Relaxed structures: Ca4AsS2Cl

In Ca4AsS2Cl, one As atom in 4 was replaced by Si, P or Te. All runs used one cell of 32 atoms, in which the atoms and the lattice relaxed.

Ca4AsS2Cl (I4/mmm), relaxed in PBEsol:
{"group": "I4/mmm", "cell": {"a": 5.71, "c": 11.55}, "sites": [["As", "2a", 0, 0, 0], ["Ca", "4c", 0, 0.5, 0], ["Ca", "4e", 0, 0, 0.2417], ["Cl", "2b", 0, 0, 0.5], ["S", "4d", 0, 0.5, 0.25]]}

Si substituting for As in Ca4AsS2Cl (I4/mmm), 1 in 4, spin-polarized, relaxed in r2SCAN:
{"group": "I4/mmm", "cell": {"a": 8.185, "c": 23.346}, "sites": [["As", "2b", 0, 0, 0.5], ["As", "4d", 0, 0.5, 0.25], ["Ca", "4e", 0, 0, 0.1207], ["Ca", "4e", 0, 0, 0.3795], ["Ca", "8f", 0.25, 0.25, 0.25], ["Ca", "8g", 0, 0.5, 0.1294], ["Ca", "8h", 0.2476, 0.2476, 0.5], ["Cl", "4c", 0, 0.5, 0], ["Cl", "4e", 0, 0, 0.2497], ["S", "16m", 0.2496, 0.2496, 0.125], ["Si", "2a", 0, 0, 0]]}

Si substituting for As in Ca4AsS2Cl (I4/mmm), 1 in 4, spin-polarized, relaxed in PBEsol:
{"group": "I4/mmm", "cell": {"a": 8.09, "c": 23.066}, "sites": [["As", "2b", 0, 0, 0.5], ["As", "4d", 0, 0.5, 0.25], ["Ca", "4e", 0, 0, 0.1218], ["Ca", "4e", 0, 0, 0.3787], ["Ca", "8f", 0.25, 0.25, 0.25], ["Ca", "8g", 0, 0.5, 0.1287], ["Ca", "8h", 0.2483, 0.2483, 0.5], ["Cl", "4c", 0, 0.5, 0], ["Cl", "4e", 0, 0, 0.2497], ["S", "16m", 0.2499, 0.2499, 0.1251], ["Si", "2a", 0, 0, 0]]}

Si substituting for As in Ca4AsS2Cl (I4/mmm), 1 in 4, spin-polarized, relaxed in r2SCAN+D3(BJ):
{"group": "I4/mmm", "cell": {"a": 8.136, "c": 23.158}, "sites": [["As", "2b", 0, 0, 0.5], ["As", "4d", 0, 0.5, 0.25], ["Ca", "4e", 0, 0, 0.1211], ["Ca", "4e", 0, 0, 0.3791], ["Ca", "8f", 0.25, 0.25, 0.25], ["Ca", "8g", 0, 0.5, 0.1289], ["Ca", "8h", 0.2477, 0.2477, 0.5], ["Cl", "4c", 0, 0.5, 0], ["Cl", "4e", 0, 0, 0.2498], ["S", "16m", 0.2496, 0.2496, 0.125], ["Si", "2a", 0, 0, 0]]}

Si substituting for As in Ca4AsS2Cl (I4/mmm), 1 in 4, spin-polarized, relaxed in HSE06:
{"group": "I4/mmm", "cell": {"a": 8.195, "c": 23.431}, "sites": [["As", "2b", 0, 0, 0.5], ["As", "4d", 0, 0.5, 0.25], ["Ca", "4e", 0, 0, 0.1206], ["Ca", "4e", 0, 0, 0.3798], ["Ca", "8f", 0.25, 0.25, 0.25], ["Ca", "8g", 0, 0.5, 0.1296], ["Ca", "8h", 0.2478, 0.2478, 0.5], ["Cl", "4c", 0, 0.5, 0], ["Cl", "4e", 0, 0, 0.2497], ["S", "16m", 0.2496, 0.2496, 0.1251], ["Si", "2a", 0, 0, 0]]}

P substituting for As in Ca4AsS2Cl (I4/mmm), 1 in 4, relaxed in r2SCAN:
{"group": "I4/mmm", "cell": {"a": 8.146, "c": 23.377}, "sites": [["As", "2b", 0, 0, 0.5], ["As", "4d", 0, 0.5, 0.25], ["Ca", "4e", 0, 0, 0.1183], ["Ca", "4e", 0, 0, 0.3801], ["Ca", "8f", 0.25, 0.25, 0.25], ["Ca", "8g", 0, 0.5, 0.1298], ["Ca", "8h", 0.2478, 0.2478, 0], ["Cl", "4c", 0, 0.5, 0], ["Cl", "4e", 0, 0, 0.2501], ["P", "2a", 0, 0, 0], ["S", "16m", 0.2496, 0.2496, 0.1247]]}

P substituting for As in Ca4AsS2Cl (I4/mmm), 1 in 4, relaxed in PBEsol:
{"group": "I4/mmm", "cell": {"a": 8.058, "c": 23.073}, "sites": [["As", "2b", 0, 0, 0.5], ["As", "4d", 0, 0.5, 0.25], ["Ca", "4e", 0, 0, 0.1189], ["Ca", "4e", 0, 0, 0.3794], ["Ca", "8f", 0.25, 0.25, 0.25], ["Ca", "8g", 0, 0.5, 0.1291], ["Ca", "8h", 0.2477, 0.2477, 0], ["Cl", "4c", 0, 0.5, 0], ["Cl", "4e", 0, 0, 0.2499], ["P", "2a", 0, 0, 0], ["S", "16m", 0.2496, 0.2496, 0.1248]]}

P substituting for As in Ca4AsS2Cl (I4/mmm), 1 in 4, relaxed in r2SCAN+D3(BJ):
{"group": "I4/mmm", "cell": {"a": 8.096, "c": 23.186}, "sites": [["As", "2b", 0, 0, 0.5], ["As", "4d", 0, 0.5, 0.25], ["Ca", "4e", 0, 0, 0.1188], ["Ca", "4e", 0, 0, 0.3796], ["Ca", "8f", 0.25, 0.25, 0.25], ["Ca", "8g", 0, 0.5, 0.1293], ["Ca", "8h", 0.2478, 0.2478, 0], ["Cl", "4c", 0, 0.5, 0], ["Cl", "4e", 0, 0, 0.25], ["P", "2a", 0, 0, 0], ["S", "16m", 0.2496, 0.2496, 0.1248]]}

P substituting for As in Ca4AsS2Cl (I4/mmm), 1 in 4, relaxed in HSE06:
{"group": "I4/mmm", "cell": {"a": 8.155, "c": 23.458}, "sites": [["As", "2b", 0, 0, 0.5], ["As", "4d", 0, 0.5, 0.25], ["Ca", "4e", 0, 0, 0.1179], ["Ca", "4e", 0, 0, 0.3804], ["Ca", "8f", 0.25, 0.25, 0.25], ["Ca", "8g", 0, 0.5, 0.13], ["Ca", "8h", 0.2477, 0.2477, 0], ["Cl", "4c", 0, 0.5, 0], ["Cl", "4e", 0, 0, 0.2502], ["P", "2a", 0, 0, 0], ["S", "16m", 0.2495, 0.2495, 0.1247]]}

Te substituting for As in Ca4AsS2Cl (I4/mmm), 1 in 4, relaxed in r2SCAN:
{"group": "I4/mmm", "cell": {"a": 8.197, "c": 23.363}, "sites": [["As", "2b", 0, 0, 0.5], ["As", "4d", 0, 0.5, 0.25], ["Ca", "4e", 0, 0, 0.1279], ["Ca", "4e", 0, 0, 0.3785], ["Ca", "8f", 0.25, 0.25, 0.25], ["Ca", "8g", 0, 0.5, 0.1297], ["Ca", "8h", 0.2404, 0.2404, 0.5], ["Cl", "4c", 0, 0.5, 0], ["Cl", "4e", 0, 0, 0.2514], ["S", "16m", 0.2492, 0.2492, 0.1241], ["Te", "2a", 0, 0, 0]]}

Te substituting for As in Ca4AsS2Cl (I4/mmm), 1 in 4, relaxed in PBEsol:
{"group": "I4/mmm", "cell": {"a": 8.106, "c": 23.063}, "sites": [["As", "2b", 0, 0, 0.5], ["As", "4d", 0, 0.5, 0.25], ["Ca", "4e", 0, 0, 0.1283], ["Ca", "4e", 0, 0, 0.378], ["Ca", "8f", 0.25, 0.25, 0.25], ["Ca", "8g", 0, 0.5, 0.129], ["Ca", "8h", 0.2407, 0.2407, 0.5], ["Cl", "4c", 0, 0.5, 0], ["Cl", "4e", 0, 0, 0.2516], ["S", "16m", 0.2491, 0.2491, 0.1241], ["Te", "2a", 0, 0, 0]]}

Te substituting for As in Ca4AsS2Cl (I4/mmm), 1 in 4, relaxed in r2SCAN+D3(BJ):
{"group": "I4/mmm", "cell": {"a": 8.145, "c": 23.183}, "sites": [["As", "2b", 0, 0, 0.5], ["As", "4d", 0, 0.5, 0.25], ["Ca", "4e", 0, 0, 0.1282], ["Ca", "4e", 0, 0, 0.3782], ["Ca", "8f", 0.25, 0.25, 0.25], ["Ca", "8g", 0, 0.5, 0.1293], ["Ca", "8h", 0.2405, 0.2405, 0.5], ["Cl", "4c", 0, 0.5, 0], ["Cl", "4e", 0, 0, 0.2515], ["S", "16m", 0.2492, 0.2492, 0.1242], ["Te", "2a", 0, 0, 0]]}

Te substituting for As in Ca4AsS2Cl (I4/mmm), 1 in 4, relaxed in HSE06:
{"group": "I4/mmm", "cell": {"a": 8.208, "c": 23.41}, "sites": [["As", "2b", 0, 0, 0.5], ["As", "4d", 0, 0.5, 0.25], ["Ca", "4e", 0, 0, 0.1277], ["Ca", "4e", 0, 0, 0.3788], ["Ca", "8f", 0.25, 0.25, 0.25], ["Ca", "8g", 0, 0.5, 0.1297], ["Ca", "8h", 0.2404, 0.2404, 0.5], ["Cl", "4c", 0, 0.5, 0], ["Cl", "4e", 0, 0, 0.2513], ["S", "16m", 0.2491, 0.2491, 0.1241], ["Te", "2a", 0, 0, 0]]}
